Relaxed structures: SrNbNO2

Films of SrNbNO2 with (100) faces were cut to different thicknesses. Each has the bulk's composition, and bare surfaces. The in-plane lattice was held at the bulk's, and all atoms relaxed.

The (100) surface of SrNbNO2 (I4cm), 5.5 Å film, relaxed in HSE06 (VASP):
20
Lattice="5.5627 0 0 0 8.6237 0 0 0 17.9579" pbc="T T F"
O 1.294 2.009 6.655
O 4.269 6.321 6.655
Sr 5.516 4.238 7.31
Sr 0.047 8.55 7.31
Nb 2.585 2.276 7.934
N 2.718 4.092 7.928
Nb 2.977 6.588 7.934
N 2.844 8.404 7.928
O 4.575 2.016 8.257
O 0.988 6.328 8.257
O 1.794 2.016 9.701
O 3.769 6.328 9.701
Nb 5.367 2.276 10.024
N 5.5 4.092 10.03
Nb 0.196 6.588 10.024
N 0.063 8.404 10.03
Sr 2.734 4.238 10.648
Sr 2.828 8.55 10.648
O 4.075 2.009 11.303
O 1.488 6.321 11.303

The (100) surface of SrNbNO2 (I4cm), 5.5 Å film, relaxed in PBEsol (Quantum ESPRESSO):
20
Lattice="5.5459 0 0 0 8.5057 0 0 0 17.9579" pbc="T T F"
O 1.249 1.988 6.657
O 4.296 6.24 6.657
Sr 5.503 4.17 7.338
Sr 0.043 8.422 7.338
Nb 2.566 2.212 7.928
N 2.722 4.071 7.922
Nb 2.98 6.465 7.928
N 2.824 8.323 7.922
O 4.569 1.992 8.257
O 0.977 6.244 8.257
O 1.796 1.992 9.701
O 3.75 6.244 9.701
Nb 5.339 2.212 10.03
N 5.495 4.071 10.036
Nb 0.207 6.465 10.03
N 0.051 8.323 10.036
Sr 2.73 4.17 10.62
Sr 2.816 8.422 10.62
O 4.022 1.988 11.301
O 1.524 6.24 11.301

The (100) surface of SrNbNO2 (I4cm), 5.5 Å film, relaxed in r2SCAN (VASP):
20
Lattice="5.5806 0 0 0 8.6301 0 0 0 17.9579" pbc="T T F"
O 1.273 2.015 6.648
O 4.308 6.33 6.648
Sr 5.535 4.238 7.312
Sr 0.046 8.553 7.312
Nb 2.589 2.268 7.921
N 2.732 4.105 7.909
Nb 2.992 6.583 7.921
N 2.849 8.42 7.909
O 4.592 2.017 8.263
O 0.988 6.332 8.263
O 1.802 2.017 9.695
O 3.779 6.332 9.695
Nb 5.379 2.268 10.037
N 5.522 4.105 10.049
Nb 0.201 6.583 10.037
N 0.058 8.42 10.049
Sr 2.745 4.238 10.645
Sr 2.836 8.553 10.645
O 4.063 2.015 11.31
O 1.517 6.33 11.31

The (100) surface of SrNbNO2 (I4cm), 8.3 Å film, relaxed in HSE06 (VASP):
30
Lattice="5.5627 0 0 0 8.6237 0 0 0 20.7322" pbc="T T F"
O 1.153 2.008 6.629
O 4.41 6.32 6.629
Sr 5.528 4.248 7.491
Sr 0.035 8.56 7.491
N 2.778 4.081 7.629
N 2.785 8.393 7.629
Nb 2.618 2.253 7.707
Nb 2.945 6.564 7.707
O 4.536 1.976 8.615
O 1.027 6.288 8.615
O 1.743 2.056 9.393
O 3.82 6.368 9.393
Nb 0 2.278 10.366
N 0 4.082 10.366
Sr 2.781 4.291 10.366
Nb 0 6.59 10.366
N 0 8.394 10.366
Sr 2.781 8.603 10.366
O 3.82 2.056 11.339
O 1.743 6.368 11.339
O 1.027 1.976 12.117
O 4.536 6.288 12.117
Nb 2.945 2.253 13.026
Nb 2.618 6.564 13.026
N 2.785 4.081 13.103
N 2.778 8.393 13.103
Sr 0.035 4.248 13.241
Sr 5.528 8.56 13.241
O 4.41 2.008 14.104
O 1.153 6.32 14.104

The (100) surface of SrNbNO2 (I4cm), 8.3 Å film, relaxed in PBEsol (Quantum ESPRESSO):
30
Lattice="5.5459 0 0 0 8.5057 0 0 0 20.7322" pbc="T T F"
O 1.091 1.987 6.655
O 4.455 6.24 6.655
Sr 5.516 4.172 7.529
Sr 0.03 8.425 7.529
N 2.773 4.059 7.607
N 2.773 8.312 7.607
Nb 2.601 2.187 7.694
Nb 2.945 6.44 7.694
O 4.531 1.956 8.62
O 1.015 6.209 8.62
O 1.761 2.035 9.402
O 3.785 6.288 9.402
Nb 0 2.221 10.366
N 0 4.066 10.366
Sr 2.773 4.215 10.366
Nb 0 6.474 10.366
N 0 8.319 10.366
Sr 2.773 8.468 10.366
O 3.785 2.035 11.33
O 1.761 6.288 11.33
O 1.015 1.956 12.112
O 4.531 6.209 12.112
Nb 2.945 2.187 13.038
Nb 2.601 6.44 13.038
N 2.773 4.059 13.125
N 2.773 8.312 13.125
Sr 0.03 4.172 13.203
Sr 5.516 8.425 13.203
O 4.455 1.987 14.077
O 1.091 6.24 14.077

The (100) surface of SrNbNO2 (I4cm), 8.3 Å film, relaxed in r2SCAN (VASP):
30
Lattice="5.5806 0 0 0 8.6301 0 0 0 20.7322" pbc="T T F"
O 1.129 2.015 6.626
O 4.452 6.33 6.626
Sr 5.548 4.244 7.491
Sr 0.033 8.559 7.491
N 2.79 4.093 7.608
N 2.791 8.408 7.608
Nb 2.622 2.243 7.69
Nb 2.958 6.558 7.69
O 4.554 1.978 8.611
O 1.027 6.293 8.611
O 1.759 2.061 9.393
O 3.822 6.376 9.393
Nb 0 2.273 10.366
N 0 4.097 10.366
Sr 2.79 4.291 10.366
Nb 0 6.588 10.366
N 0 8.412 10.366
Sr 2.79 8.606 10.366
O 3.822 2.061 11.339
O 1.759 6.376 11.339
O 1.027 1.978 12.121
O 4.554 6.293 12.121
Nb 2.958 2.243 13.042
Nb 2.622 6.558 13.042
N 2.791 4.093 13.124
N 2.79 8.408 13.124
Sr 0.033 4.244 13.241
Sr 5.548 8.559 13.241
O 4.452 2.015 14.106
O 1.129 6.33 14.106

The (100) surface of SrNbNO2 (I4cm), 11.1 Å film, relaxed in HSE06 (VASP):
40
Lattice="5.5627 0 0 0 8.6237 0 0 0 23.5064" pbc="T T F"
O 1.125 2.019 6.629
O 4.438 6.331 6.629
Sr 5.517 4.242 7.475
Sr 0.046 8.554 7.475
N 2.783 4.078 7.637
N 2.779 8.39 7.637
Nb 2.585 2.251 7.719
Nb 2.978 6.563 7.719
O 4.506 1.949 8.609
O 1.057 6.26 8.609
O 1.72 2.064 9.399
O 3.842 6.376 9.399
Nb 5.466 2.271 10.329
N 5.503 4.079 10.321
Nb 0.096 6.583 10.329
N 0.059 8.391 10.321
Sr 2.747 4.302 10.399
Sr 2.816 8.613 10.399
O 3.878 2.01 11.471
O 1.685 6.322 11.471
O 1.097 2.01 12.035
O 4.466 6.322 12.035
Sr 5.528 4.302 13.107
Sr 0.035 8.613 13.107
Nb 2.685 2.271 13.178
N 2.722 4.079 13.186
Nb 2.878 6.583 13.178
N 2.841 8.391 13.186
O 4.502 2.064 14.108
O 1.061 6.376 14.108
O 1.725 1.949 14.897
O 3.838 6.26 14.897
Nb 5.366 2.251 15.787
Nb 0.196 6.563 15.787
N 0.002 4.078 15.87
N 5.561 8.39 15.87
Sr 2.736 4.242 16.031
Sr 2.827 8.554 16.031
O 3.906 2.019 16.878
O 1.657 6.331 16.878

The (100) surface of SrNbNO2 (I4cm), 11.1 Å film, relaxed in PBEsol (Quantum ESPRESSO):
40
Lattice="5.5459 0 0 0 8.5057 0 0 0 23.5064" pbc="T T F"
O 1.071 1.993 6.655
O 4.475 6.246 6.655
Sr 5.505 4.166 7.51
Sr 0.041 8.419 7.51
N 2.774 4.056 7.624
N 2.772 8.309 7.624
Nb 2.568 2.185 7.715
Nb 2.978 6.437 7.715
O 4.506 1.935 8.603
O 1.04 6.188 8.603
O 1.738 2.036 9.418
O 3.808 6.289 9.418
Nb 5.442 2.216 10.329
N 5.496 4.063 10.324
Nb 0.104 6.469 10.329
N 0.049 8.316 10.324
Sr 2.742 4.219 10.403
Sr 2.804 8.472 10.403
O 3.835 1.994 11.452
O 1.711 6.247 11.452
O 1.062 1.994 12.055
O 4.483 6.247 12.055
Sr 5.515 4.219 13.103
Sr 0.031 8.472 13.103
Nb 2.669 2.216 13.177
N 2.723 4.063 13.182
Nb 2.876 6.469 13.177
N 2.822 8.316 13.182
O 4.511 2.036 14.088
O 1.035 6.289 14.088
O 1.733 1.935 14.904
O 3.813 6.188 14.904
Nb 5.341 2.185 15.791
Nb 0.205 6.437 15.791
N 0.001 4.056 15.882
N 5.544 8.309 15.882
Sr 2.732 4.166 15.996
Sr 2.814 8.419 15.996
O 3.844 1.993 16.851
O 1.702 6.246 16.851

The (100) surface of SrNbNO2 (I4cm), 11.1 Å film, relaxed in r2SCAN (VASP):
40
Lattice="5.5806 0 0 0 8.6301 0 0 0 23.5064" pbc="T T F"
O 1.103 2.024 6.62
O 4.478 6.339 6.62
Sr 5.537 4.238 7.466
Sr 0.044 8.553 7.466
N 2.793 4.089 7.608
N 2.787 8.404 7.608
Nb 2.59 2.241 7.696
Nb 2.991 6.556 7.696
O 4.526 1.952 8.594
O 1.055 6.267 8.594
O 1.738 2.067 9.395
O 3.842 6.382 9.395
Nb 5.482 2.267 10.321
N 5.523 4.094 10.314
Nb 0.099 6.582 10.321
N 0.058 8.409 10.314
Sr 2.757 4.299 10.395
Sr 2.824 8.614 10.395
O 3.883 2.015 11.464
O 1.698 6.33 11.464
O 1.092 2.015 12.042
O 4.488 6.33 12.042
Sr 5.547 4.299 13.111
Sr 0.034 8.614 13.111
Nb 2.691 2.267 13.185
N 2.733 4.094 13.193
Nb 2.889 6.582 13.185
N 2.848 8.409 13.193
O 4.528 2.067 14.112
O 1.052 6.382 14.112
O 1.736 1.952 14.912
O 3.845 6.267 14.912
Nb 5.38 2.241 15.81
Nb 0.201 6.556 15.81
N 0.003 4.089 15.899
N 5.577 8.404 15.899
Sr 2.747 4.238 16.04
Sr 2.834 8.553 16.04
O 3.893 2.024 16.887
O 1.687 6.339 16.887
